Relaxed structures: PdNi3

Films of PdNi3 with (010) faces were cut to different thicknesses. Each has the bulk's composition, and bare surfaces. Indices refer to the conventional cell of the ordered crystal (C2/m). On the cubic axes of the simpler crystal in which Ni and Pd aren't told apart, (010) is of the type {110}. The in-plane lattice was held at the bulk's, and all atoms relaxed.

PdNi3 (C2/m), spin-polarized, relaxed in PBEsol:
{"group": "C2/m", "cell": {"a": 8.36, "b": 2.577, "c": 4.375, "beta": 100.94}, "sites": [["Ni", "2b", 0, 0.5, 0], ["Ni", "4i", 0.2452, 0, 0.2372], ["Pd", "2c", 0, 0, 0.5]]}

PdNi3 (C2/m), spin-polarized, relaxed in r2SCAN:
{"group": "C2/m", "cell": {"a": 8.463, "b": 2.592, "c": 4.405, "beta": 100.78}, "sites": [["Ni", "2b", 0, 0.5, 0], ["Ni", "4i", 0.2463, 0, 0.2373], ["Pd", "2c", 0, 0, 0.5]]}

The (010) surface of PdNi3 (C2/m), 3.9 Å film, spin-polarized, relaxed in PBEsol:
12
Lattice="4.3747 0 0 -1.5869 8.2081 0 0 0 15.5771" pbc="T T F"
Pd 1.394 4.104 6.446
Ni 0 0 6.645
Ni 2.985 2.09 6.649
Ni -0.197 6.118 6.649
Pd 2.187 0 7.789
Ni 0.735 2.055 7.789
Ni -0.793 4.104 7.789
Ni 2.053 6.153 7.789
Ni 0 0 8.932
Ni 2.985 2.09 8.928
Ni -0.197 6.118 8.928
Pd 1.394 4.104 9.131

The (010) surface of PdNi3 (C2/m), 3.9 Å film, spin-polarized, relaxed in r2SCAN:
12
Lattice="4.4055 0.0041 0 -1.5903 8.3127 0 0 0 15.5771" pbc="T T F"
Pd 1.408 4.158 6.442
Ni 0 0 6.646
Ni 3.006 2.116 6.651
Ni -0.191 6.201 6.651
Pd 2.203 0.002 7.789
Ni 0.731 2.081 7.789
Ni -0.795 4.156 7.789
Ni 2.084 6.236 7.789
Ni 0 0 8.931
Ni 3.006 2.116 8.926
Ni -0.191 6.201 8.926
Pd 1.408 4.158 9.135

The (010) surface of PdNi3 (C2/m), 5.2 Å film, spin-polarized, relaxed in PBEsol:
16
Lattice="4.3747 0 0 -1.5869 8.2081 0 0 0 16.8656" pbc="T T F"
Pd 1.394 4.104 6.438
Ni 0 0 6.64
Ni 2.949 2.104 6.704
Ni -0.162 6.104 6.704
Pd 2.187 0 7.726
Ni 0.682 2.041 7.76
Ni -0.793 4.104 7.801
Ni 2.106 6.167 7.76
Ni 0 0 9.064
Ni 2.899 2.063 9.106
Pd 1.394 4.104 9.139
Ni -0.111 6.145 9.106
Ni 0.632 2 10.162
Ni -0.793 4.104 10.226
Ni 2.156 6.208 10.162
Pd 2.187 0 10.428

The (010) surface of PdNi3 (C2/m), 5.2 Å film, spin-polarized, relaxed in r2SCAN:
16
Lattice="4.4055 0.0041 0 -1.5903 8.3127 0 0 0 16.8656" pbc="T T F"
Pd 1.408 4.158 6.438
Ni 0 0 6.644
Ni 2.989 2.136 6.656
Ni -0.174 6.181 6.656
Pd 2.203 0.002 7.697
Ni 0.689 2.079 7.763
Ni -0.795 4.156 7.811
Ni 2.126 6.238 7.763
Ni 0 0 9.054
Ni 2.921 2.081 9.102
Ni -0.106 6.236 9.102
Pd 1.408 4.158 9.169
Ni 0.621 2.024 10.21
Ni -0.795 4.156 10.221
Ni 2.194 6.293 10.21
Pd 2.203 0.002 10.428

The (010) surface of PdNi3 (C2/m), 6.4 Å film, spin-polarized, relaxed in PBEsol:
20
Lattice="4.3747 0 0 -1.5869 8.2081 0 0 0 18.1542" pbc="T T F"
Pd 1.394 4.104 6.45
Ni 0 0 6.659
Ni 2.964 2.1 6.702
Ni -0.176 6.108 6.702
Pd 2.187 0 7.707
Ni 0.696 2.028 7.788
Ni -0.793 4.104 7.787
Ni 2.092 6.18 7.788
Ni 0 0 9.077
Ni 2.948 2.075 9.077
Pd 1.394 4.104 9.077
Ni -0.16 6.133 9.077
Pd 2.187 0 10.447
Ni 0.696 2.028 10.367
Ni -0.793 4.104 10.368
Ni 2.092 6.18 10.367
Ni 0 0 11.495
Ni 2.964 2.1 11.452
Ni -0.176 6.108 11.452
Pd 1.394 4.104 11.704

The (010) surface of PdNi3 (C2/m), 6.4 Å film, spin-polarized, relaxed in r2SCAN:
20
Lattice="4.4055 0.0041 0 -1.5903 8.3127 0 0 0 18.1542" pbc="T T F"
Pd 1.408 4.158 6.445
Ni 3.003 2.132 6.646
Ni -0.188 6.185 6.646
Ni 0 0 6.658
Pd 2.203 0.002 7.674
Ni 0.694 2.056 7.787
Ni -0.795 4.156 7.781
Ni 2.122 6.261 7.787
Ni 0 0 9.077
Ni 2.958 2.082 9.077
Pd 1.408 4.158 9.077
Ni -0.143 6.235 9.077
Ni 0.694 2.056 10.367
Ni -0.795 4.156 10.373
Ni 2.122 6.261 10.367
Pd 2.203 0.002 10.48
Ni 0 0 11.497
Ni 3.003 2.132 11.508
Ni -0.188 6.185 11.508
Pd 1.408 4.158 11.709

The (010) surface of PdNi3 (C2/m), 7.7 Å film, spin-polarized, relaxed in PBEsol:
24
Lattice="4.3747 0 0 -1.5869 8.2081 0 0 0 19.4427" pbc="T T F"
Pd 1.394 4.104 6.44
Ni 0 0 6.648
Ni 2.963 2.107 6.712
Ni -0.175 6.101 6.712
Pd 2.187 0 7.696
Ni 0.691 2.031 7.813
Ni -0.793 4.104 7.808
Ni 2.096 6.177 7.813
Ni 0 0 9.056
Ni 2.934 2.085 9.091
Pd 1.394 4.104 9.077
Ni -0.146 6.123 9.091
Pd 2.187 0 10.366
Ni 0.647 2.019 10.351
Ni -0.793 4.104 10.387
Ni 2.141 6.189 10.351
Ni 0 0 11.635
Ni 2.89 2.073 11.63
Ni -0.102 6.136 11.63
Pd 1.394 4.104 11.747
Ni 0.618 1.997 12.731
Ni 2.169 6.211 12.731
Ni -0.793 4.104 12.795
Pd 2.187 0 13.003

The (010) surface of PdNi3 (C2/m), 7.7 Å film, spin-polarized, relaxed in r2SCAN:
24
Lattice="4.4055 0.0041 0 -1.5903 8.3127 0 0 0 19.4427" pbc="T T F"
Pd 1.408 4.158 6.444
Ni 0 0 6.636
Ni 2.978 2.139 6.712
Ni -0.163 6.178 6.712
Pd 2.203 0.002 7.686
Ni 0.694 2.051 7.818
Ni -0.795 4.156 7.793
Ni 2.121 6.265 7.818
Ni 0 0 9.045
Ni 2.967 2.119 9.085
Pd 1.408 4.158 9.073
Ni -0.152 6.198 9.085
Pd 2.203 0.002 10.369
Ni 0.643 2.042 10.357
Ni -0.795 4.156 10.398
Ni 2.172 6.275 10.357
Ni 0 0 11.65
Ni 2.916 2.109 11.625
Ni -0.101 6.208 11.625
Pd 1.408 4.158 11.757
Ni 0.632 2.022 12.731
Ni 2.183 6.295 12.731
Ni -0.795 4.156 12.807
Pd 2.203 0.002 12.999
